Computed properties of SrAl2Se4 (P4/nbm)

SrAl2Se4 was built from SrAl2Te4 (P4/nbm; itself a constructed crystal) by replacing Te by Se.

Our DFT code relaxed the cell in PBEsol, with our DFT code's soft PAW datasets, plane waves to 420 eV, Gaussian smearing of 0.02 eV. That geometry also served for the hybrid HSE06 (our DFT code). A copy was also relaxed with the machine-learned potential MACE-MPA-0+D3(BJ).

Computing times, on virtual CPUs of a shared AMD EPYC server
Method | k-points | One run
PBEsol (our DFT code) | 4×4×4 | 31 s on 1 CPU
r2SCAN (our DFT code) | 4×4×4 | 57 s on 1 CPU
mTASK (VASP) | 4×4×4 | not given
HSE06 (our DFT code) | 2×2×2 | 55 s on 1 CPU
LC-ωPBE (our DFT code) | 2×2×2 | 98 s on 1 CPU
MACE-MPA-0+D3(BJ) | n/a | under 1 s on 1 CPU
One run is the wall time to compute the 14-atom cell from scratch, at fixed geometry with those k-points, plus any analysis of its bands, orbitals and charges, which differs between methods.

{"space_group": "P4/nbm (No. 125, origin choice 1)", "abc_angstrom": [7.664, 7.664, 6.167], "angles": [90, 90, 90], "sites": [["Al", "2c", 0, 0.5, 0], ["Al", "2d", 0, 0.5, 0.5], ["Sr", "2a", 0, 0, 0], ["Se", "8m", 0.1704, 0.3296, 0.2487]]}

Band gap (eV): PBEsol gives 2.67, HSE06 gives 3.68
Formation energy (eV/atom): PBEsol gives −1.253, MACE-MPA-0+D3(BJ) gives −1.292
Volume per atom (Å³): PBEsol gives 25.87, MACE-MPA-0+D3(BJ) gives 26.06
Mean static permittivity: PBEsol gives 9.6

In PBEsol the gap is indirect; the valence edge is mainly Se p; the conduction edge is mainly Al s and Se p. LC-ωPBE typically makes a semiconductor's gap 4.5 eV too wide. The hybrid LC-ωPBE in our DFT code disagrees on the band gap, giving 8.48 eV. mTASK in the program VASP disagrees on the band gap, giving 4.71 eV.

A sample of this composition has been made, with a cell that fits Cccm (Klee et al., 1978).

At 0 K, PBEsol finds no imaginary vibration at the zone centre.